Computed properties of Au5AgSn6 (P-3m1)

Au5AgSn6 was derived from Au5CuSn6 (P-3m1; itself made from AuSn by substitution) by replacing Cu by Ag.

Method
PBEsol: plane-wave DFT (our DFT code), gave the structure
SevenNet-0: machine-learned potential, relaxed for itself
r2SCAN: meta-GGA DFT (our DFT code), relaxed for itself
PBE: plane-wave DFT (VASP), relaxed for itself

Computing times, on virtual CPUs of a shared Intel Xeon (Granite Rapids) server
Method | k-points | One run
PBEsol (our DFT code) | 9×9×2 | 2 min on 1 CPU
PBE (VASP) | 9×9×2 | not given
r2SCAN (our DFT code) | 9×9×2 | 2.7 min on 1 CPU
SevenNet-0 | n/a | under 1 s on 1 CPU
One run is the wall time to compute the 12-atom cell from scratch, at fixed geometry with those k-points, plus any analysis of its bands, orbitals and charges, which differs between methods.

The density of states is a broadened average over interpolated bands, and can be 20% or more from the value at the Fermi level itself.

Properties
Property | Method and value
Formation energy (eV/atom) | PBEsol gives −0.186, SevenNet-0 gives −0.167, r2SCAN gives −0.105, PBE gives −0.170
Volume per atom (Å³) | PBEsol gives 22.51, SevenNet-0 gives 23.93, r2SCAN gives 23.00, PBE gives 23.74
Bulk modulus (GPa) | SevenNet-0 gives 67
Density of states within 0.4 eV of E_F (states/eV per atom) | PBEsol gives 0.34, r2SCAN gives 0.33, PBE gives 0.36

It has no band gap in PBEsol. Local-orbital vdW-DF in the program SIESTA disagrees on the volume per atom, giving 26.15 Å³.

Stability
At 0 K, SevenNet-0 finds no imaginary vibration in a supercell of 48 atoms.

Structure
The crystal is trigonal (P-3m1). Its primitive cell in fractional coordinates:
a, b, c = 4.334, 4.334, 16.604 Å; α, β, γ = 90°, 90°, 120°
Ag 0 0 0.5
Sn 0.3333 0.6667 0.2503
Sn 0.6667 0.3333 0.0832
Sn 0.3333 0.6667 0.5865
Sn 0.6667 0.3333 0.4135
Sn 0.3333 0.6667 0.9168
Sn 0.6667 0.3333 0.7497
Au 0 0 0.1667
Au 0 0 0
Au 0 0 0.3342
Au 0 0 0.8333
Au 0 0 0.6658